Relaxed structures: YPdAs

In YPdAs, one As atom in 9 (next to 3 Pd and 6 Y) was replaced by Mg, Al or Ge. All runs used one cell of 27 atoms, in which the atoms and the lattice relaxed.

YPdAs (P31m), relaxed in r2SCAN:
{"group": "P31m", "cell": {"a": 7.084, "c": 3.998}, "sites": [["As", "1a", 0, 0, 0.9996], ["As", "2b", "1/3", "2/3", 0.5011], ["Pd", "3c", 0, 0.2646, 0.4987], ["Y", "3c", 0, 0.5971, 0.0007]]}

YPdAs (P31m), relaxed in PBEsol:
{"group": "P31m", "cell": {"a": 6.986, "c": 3.972}, "sites": [["As", "1a", 0, 0, 0.0002], ["As", "2b", "1/3", "2/3", 0.4994], ["Pd", "3c", 0, 0.7396, 0.5006], ["Y", "3c", 0, 0.4059, 0.9997]]}

YPdAs (P31m), relaxed in r2SCAN+D3(BJ):
{"group": "P31m", "cell": {"a": 7.036, "c": 3.979}, "sites": [["As", "1a", 0, 0, 0.0002], ["As", "2b", "1/3", "2/3", 0.499], ["Pd", "3c", 0, 0.7364, 0.5012], ["Y", "3c", 0, 0.4036, 0.9994]]}

Mg substituting for As (next to 3 Pd and 6 Y) in YPdAs (P31m), 1 in 9, relaxed in r2SCAN:
{"group": "R3", "cell": {"a": 12.314, "c": 12.084}, "sites": [["As", "3a", 0, 0, 0.1698], ["As", "3a", 0, 0, 0.8322], ["As", "9b", 0.0005, 0.3357, 0.1668], ["As", "9b", 0.0026, 0.664, 0.3333], ["Mg", "3a", 0, 0, 0.4984], ["Pd", "9b", 0.0831, 0.8403, 0.4999], ["Pd", "9b", 0.086, 0.8401, 0.8353], ["Pd", "9b", 0.0871, 0.5769, 0.8311], ["Y", "9b", 0.1942, 0.4643, 0.3364], ["Y", "9b", 0.1967, 0.4611, 0.9957], ["Y", "9b", 0.1971, 0.0639, 0.0013]]}

Mg substituting for As (next to 3 Pd and 6 Y) in YPdAs (P31m), 1 in 9, relaxed in PBEsol:
{"group": "R3", "cell": {"a": 12.052, "c": 12.166}, "sites": [["As", "3a", 0, 0, 0.1683], ["As", "3a", 0, 0, 0.8337], ["As", "9b", 0.0007, 0.6708, 0.6669], ["As", "9b", 0.0013, 0.3303, 0.5], ["Mg", "3a", 0, 0, 0.4982], ["Pd", "9b", 0.083, 0.5831, 0.1666], ["Pd", "9b", 0.084, 0.5788, 0.8317], ["Pd", "9b", 0.0846, 0.5812, 0.5018], ["Y", "9b", 0.1923, 0.467, 0.3381], ["Y", "9b", 0.1942, 0.4633, 0.9935], ["Y", "9b", 0.1961, 0.0612, 0.0013]]}

Mg substituting for As (next to 3 Pd and 6 Y) in YPdAs (P31m), 1 in 9, relaxed in r2SCAN+D3(BJ):
{"group": "R3", "cell": {"a": 12.182, "c": 12.103}, "sites": [["As", "3a", 0, 0, 0.1689], ["As", "3a", 0, 0, 0.8333], ["As", "9b", 0.0017, 0.3316, 0.5001], ["As", "9b", 0.0018, 0.6718, 0.6667], ["Mg", "3a", 0, 0, 0.498], ["Pd", "9b", 0.0825, 0.8377, 0.4995], ["Pd", "9b", 0.0857, 0.8389, 0.8357], ["Pd", "9b", 0.0857, 0.5778, 0.8313], ["Y", "9b", 0.1938, 0.4662, 0.337], ["Y", "9b", 0.1958, 0.4623, 0.9947], ["Y", "9b", 0.1968, 0.063, 0.0014]]}

Al substituting for As (next to 3 Pd and 6 Y) in YPdAs (P31m), 1 in 9, relaxed in r2SCAN:
{"group": "R3", "cell": {"a": 12.282, "c": 12.084}, "sites": [["Al", "3a", 0, 0, 0.4991], ["As", "3a", 0, 0, 0.1666], ["As", "3a", 0, 0, 0.8342], ["As", "9b", 0.001, 0.6692, 0.6669], ["As", "9b", 0.0026, 0.3343, 0.5003], ["Pd", "9b", 0.0786, 0.8437, 0.5002], ["Pd", "9b", 0.0852, 0.8398, 0.835], ["Pd", "9b", 0.088, 0.5783, 0.8308], ["Y", "9b", 0.198, 0.4676, 0.3344], ["Y", "9b", 0.1983, 0.4661, 0.9982], ["Y", "9b", 0.1987, 0.0647, 0.0009]]}

Al substituting for As (next to 3 Pd and 6 Y) in YPdAs (P31m), 1 in 9, relaxed in PBEsol:
{"group": "R3", "cell": {"a": 12.077, "c": 12.046}, "sites": [["Al", "3a", 0, 0, 0.4992], ["As", "3a", 0, 0, 0.1666], ["As", "3a", 0, 0, 0.8344], ["As", "9b", 0.0005, 0.6691, 0.6666], ["As", "9b", 0.0022, 0.3334, 0.5002], ["Pd", "9b", 0.0803, 0.839, 0.4997], ["Pd", "9b", 0.0837, 0.8365, 0.8345], ["Pd", "9b", 0.0857, 0.5795, 0.8319], ["Y", "9b", 0.196, 0.4692, 0.335], ["Y", "9b", 0.1964, 0.4675, 0.9977], ["Y", "9b", 0.197, 0.0618, 0.001]]}

Al substituting for As (next to 3 Pd and 6 Y) in YPdAs (P31m), 1 in 9, relaxed in r2SCAN+D3(BJ):
{"group": "R3", "cell": {"a": 12.186, "c": 12.032}, "sites": [["Al", "3a", 0, 0, 0.4992], ["As", "3a", 0, 0, 0.1664], ["As", "3a", 0, 0, 0.8345], ["As", "9b", 0.0008, 0.669, 0.6666], ["As", "9b", 0.0025, 0.3341, 0.5003], ["Pd", "9b", 0.0793, 0.8422, 0.5001], ["Pd", "9b", 0.0847, 0.8388, 0.8349], ["Pd", "9b", 0.0874, 0.5788, 0.8311], ["Y", "9b", 0.1978, 0.4683, 0.3346], ["Y", "9b", 0.1979, 0.4669, 0.9982], ["Y", "9b", 0.1984, 0.0639, 0.001]]}

Ge substituting for As (next to 3 Pd and 6 Y) in YPdAs (P31m), 1 in 9, relaxed in r2SCAN:
{"group": "R3", "cell": {"a": 12.297, "c": 11.991}, "sites": [["As", "3a", 0, 0, 0.1662], ["As", "3a", 0, 0, 0.8343], ["As", "9b", 0.0003, 0.3325, 0.8335], ["As", "9b", 0.0006, 0.6671, 0.6665], ["Ge", "3a", 0, 0, 0.5], ["Pd", "9b", 0.0851, 0.844, 0.5002], ["Pd", "9b", 0.0867, 0.8425, 0.8335], ["Pd", "9b", 0.0879, 0.8433, 0.1655], ["Y", "9b", 0.1986, 0.0657, 0.6659], ["Y", "9b", 0.1987, 0.0657, 0.3344], ["Y", "9b", 0.1994, 0.4671, 0.667]]}

Ge substituting for As (next to 3 Pd and 6 Y) in YPdAs (P31m), 1 in 9, relaxed in PBEsol:
{"group": "R3", "cell": {"a": 12.119, "c": 11.924}, "sites": [["As", "3a", 0, 0, 0.5008], ["As", "3a", 0, 0, 0.8332], ["As", "9b", 0.0003, 0.3327, 0.5002], ["As", "9b", 0.0004, 0.6671, 0.3332], ["Ge", "3a", 0, 0, 0.1667], ["Pd", "9b", 0.0846, 0.8406, 0.1667], ["Pd", "9b", 0.0853, 0.8395, 0.4998], ["Pd", "9b", 0.0864, 0.8402, 0.8325], ["Y", "9b", 0.1979, 0.0636, 0.3329], ["Y", "9b", 0.1981, 0.0637, 0.0008], ["Y", "9b", 0.1984, 0.0636, 0.667]]}

Ge substituting for As (next to 3 Pd and 6 Y) in YPdAs (P31m), 1 in 9, relaxed in r2SCAN+D3(BJ):
{"group": "R3", "cell": {"a": 12.218, "c": 11.922}, "sites": [["As", "3a", 0, 0, 0.5009], ["As", "3a", 0, 0, 0.8329], ["As", "9b", 0.0003, 0.3325, 0.5002], ["As", "9b", 0.0005, 0.6671, 0.3332], ["Ge", "3a", 0, 0, 0.1667], ["Pd", "9b", 0.085, 0.8432, 0.1668], ["Pd", "9b", 0.0864, 0.8418, 0.5001], ["Pd", "9b", 0.0875, 0.8426, 0.8323], ["Y", "9b", 0.1984, 0.0652, 0.3326], ["Y", "9b", 0.1986, 0.0652, 0.001], ["Y", "9b", 0.1992, 0.4673, 0.3337]]}
